Orthorhombic TaNb3O8 from first principles

The starting structure is that of NbO2 (P4_2/mnm), with 1/4 of the Nb replaced by Ta in one ordered arrangement.

We optimised the atoms and lattice with plane-wave PBEsol, keeping the symmetry. For comparison we relaxed it with the machine-learned potential SevenNet-0 and r2SCAN.

Computing times, on virtual CPUs of a shared Intel Xeon (Granite Rapids) server
Method | k-points | One run
PBEsol | 7×7×6 | 66 s on 1 CPU
r2SCAN | 7×7×6 | 68 s on 1 CPU
SevenNet-0 | n/a | under 1 s on 1 CPU
One run is the wall time to compute the 12-atom cell from scratch, at fixed geometry with those k-points, plus any analysis of its bands, orbitals and charges, which differs between methods.

A machine-learned potential finds that this structure, once disturbed, distorts and gains at least 11 meV per atom. The density of states is a broadened average over interpolated bands, and can be 20% or more from the value at the Fermi level itself.

The crystal is orthorhombic (Cmmm). Its primitive cell in extended XYZ format, in Å:
12
Lattice="0 -3.4834 -3.4795 0 3.4834 -3.4795 5.7733 0 0" pbc="T T T"
O 0 1.479 -3.479
O 1.468 0 -5.499
O 0 -1.479 -3.479
O 1.468 0 -1.46
O 2.887 1.481 -3.479
O 4.305 0 -5.499
O 2.887 -1.481 -3.479
O 4.305 0 -1.46
Nb 1.43 0 -3.479
Nb 0 0 0
Nb 4.343 0 -3.479
Ta 2.887 0 0

Formation energy (eV/atom): PBEsol gives −2.615, SevenNet-0 gives −2.509, r2SCAN gives −2.779
Volume per atom (Å³): PBEsol gives 11.66, SevenNet-0 gives 12.22, r2SCAN gives 11.81
Bulk modulus (GPa): PBEsol gives 258, SevenNet-0 gives 218
Density of states within 0.4 eV of E_F (states/eV per atom): PBEsol gives 0.46, r2SCAN gives 0.33
Shear modulus (GPa): PBEsol gives 98, SevenNet-0 gives 65
Highest phonon at Γ (cm⁻¹): PBEsol gives 676, SevenNet-0 gives 601

It has no band gap in PBEsol, and the states at the Fermi level are mainly Nb d.

At 0 K, PBEsol finds no imaginary vibration at the zone centre, though SevenNet-0 finds it unstable, with imaginary vibration in a supercell of 48 atoms (down to 70i cm⁻¹).